Computed properties of LaY2Ga (Pmm2)

This crystal was modelled from LaY2In (Pmm2) by replacing In by Ga.

Method
Our DFT code relaxed the cell in PBEsol, with our DFT code's soft PAW datasets, plane waves to 420 eV, Gaussian smearing of 0.1 eV.

Computing times, on virtual CPUs of a shared AMD EPYC server
Method | k-points | One run
PBEsol (our DFT code) | 10×8×5 | 34 s on 1 CPU
MS-PBEl (VASP) | 10×8×5 | not given
r2SCAN (our DFT code) | 10×8×5 | 50 s on 1 CPU
HSE06 (our DFT code) | 8×7×4 | 1.7 min on 2 CPUs
HISS+SOC (our DFT code) | 8×7×4 | 9.5 min on 8 CPUs
One run is the wall time to compute the 4-atom cell from scratch, at fixed geometry with those k-points, plus any analysis of its bands, orbitals and charges, which differs between methods.

The cell's proportions changed by 23% as it relaxed. The plasma energy is the unscreened one, from the bands' slopes on the Fermi surface, which was sampled on a fine grid of its own, and not on the k-mesh. It is not the plasmon's energy, which is shifted by transitions between bands. Among metals that have been measured, Drude fits to optical data mostly come within 10% of such values for simple and noble metals. They are up to about 40% lower for transition metals and their compounds, and lower still for strongly correlated ones. The mean over directions is a root mean square. The product ρλ of resistivity and mean free path follows from the Fermi surface alone, which was sampled on a fine grid of its own, and not on the k-mesh. It assumes one mean free path λ for all electrons, and gives neither ρ nor λ by itself. The smaller it is, the less resistivity a thin film's or wire's surfaces add. As a guide to real films it is rough: among metals that have been measured, fits to resistivity against thickness match it for some, and are larger for most, at times tenfold. The mean over directions is a harmonic one.

Structure
The crystal is orthorhombic (Pmm2). Its primitive cell in POSCAR format:
LaY2Ga
1.0
3.5863 0 0
0 4.1252 0
0 0 7.4069
Y Ga La
2 1 1
Direct
0 0 0.445
0.5 0.5 0.7255
0.5 0.5 0.259
0 0 0.0281

Stability
At 0 K, PBEsol finds an imaginary vibration in a supercell of 96 atoms, which may only come from too few k-points, though r2SCAN in our DFT code finds no imaginary vibration at the zone centre.

Properties
Formation energy (eV/atom): PBEsol gives −0.226
Volume per atom (Å³): PBEsol gives 27.39
Drude plasma energy (mean over directions), in eV: PBEsol gives 2.98
Resistivity times mean free path, ρλ (mean over directions), in 10⁻¹⁶ Ω m²: PBEsol gives 16.4

It has no band gap in PBEsol, and the states at the Fermi level are mainly Y d and La d. It has none in HSE06 or HISS+SOC either. The machine-learned potential SevenNet-l3i5 has no result, as it relaxes the parent to another structure.